Relaxed structures: MoGeSi

One point defect at a time was put into MoGeSi: Si vacancy; Ge-on-Mo antisite; H interstitial. The perfect cell has 24 atoms. Its lattice was held, and the atoms relaxed.

A neutral Si vacancy in MoGeSi (Pnma), 24-atom cell, relaxed in PBEsol (GPAW):
23
Lattice="0 -6.7291 0 6.1994 -3.3645 0 0 3.3645 8.4882" pbc="T T T"
Ge 0.836 -4.212 0.376
Ge 0.836 -0.835 0.376
Si 2.723 -5.888 1.093
Si 2.668 -2.523 1.063
Mo 4.589 -7.623 1.462
Mo 4.589 -4.153 1.462
Mo 1.576 -4.255 2.761
Mo 1.576 -0.792 2.761
Si 5.809 -2.523 3.161
Ge 4.048 -4.249 3.875
Ge 4.048 -0.798 3.875
Ge 2.224 -2.523 4.538
Ge 2.271 -5.888 4.606
Si 0.412 -4.237 5.312
Si 0.412 -0.81 5.312
Mo 4.665 -5.888 5.738
Mo 4.646 -2.523 5.75
Mo 1.544 -2.523 7
Mo 1.536 0.841 7.016
Si 3.471 -4.202 7.416
Si 3.471 -0.845 7.416
Ge 5.318 -5.888 8.136
Ge 5.304 -2.523 8.179

A neutral Ge-on-Mo antisite in MoGeSi (Pnma), 24-atom cell, relaxed in PBEsol (GPAW):
24
Lattice="0 -6.7291 0 6.1994 -3.3645 0 0 3.3645 8.4882" pbc="T T T"
Ge 0.832 -4.272 0.382
Ge 0.832 -0.774 0.382
Si 2.721 -5.888 1.071
Si 2.735 -2.523 1.26
Mo 4.612 -7.555 1.439
Mo 4.612 -4.221 1.439
Mo 1.496 -4.22 2.786
Mo 1.496 -0.826 2.786
Si 5.795 -5.888 3.182
Si 5.757 -2.523 3.155
Ge 3.929 -4.219 3.862
Ge 3.929 -0.828 3.862
Ge 2.212 -5.888 4.581
Ge 2.201 -2.523 4.607
Si 0.306 -4.205 5.3
Si 0.306 -0.842 5.3
Mo 4.639 -5.888 5.674
Mo 4.599 -2.523 5.662
Mo 1.54 -2.523 7.027
Ge 1.922 0.841 7.046
Si 3.583 -4.056 7.446
Si 3.583 -0.991 7.446
Ge 5.273 -5.888 8.105
Ge 5.487 -2.523 8.063

A neutral H interstitial in MoGeSi (Pnma), 24-atom cell, relaxed in PBEsol (GPAW):
25
Lattice="0 -6.7291 0 6.1994 -3.3645 0 0 3.3645 8.4882" pbc="T T T"
Ge 0.895 -4.206 0.354
Ge 0.894 -0.841 0.352
Si 2.754 -5.889 1.071
Si 2.754 -2.523 1.071
Mo 4.659 -7.57 1.446
Mo 4.669 -4.206 1.443
Mo 1.563 -4.206 2.762
Mo 1.556 -0.841 2.78
Si 5.844 -5.906 3.127
Si 5.844 -2.505 3.127
Ge 3.988 -4.206 3.859
Ge 3.987 -0.841 3.881
Ge 2.268 -5.868 4.573
Ge 2.268 -2.543 4.573
Si 0.296 -0.841 5.137
Si 0.395 -4.206 5.292
Mo 4.69 -5.888 5.694
Mo 4.69 -2.523 5.694
H 1.73 -0.841 6.236
Mo 1.605 -2.525 7.008
Mo 1.605 0.843 7.008
Si 3.507 -4.206 7.404
Si 3.551 -0.841 7.45
Ge 5.375 -5.879 8.118
Ge 5.375 -2.532 8.118
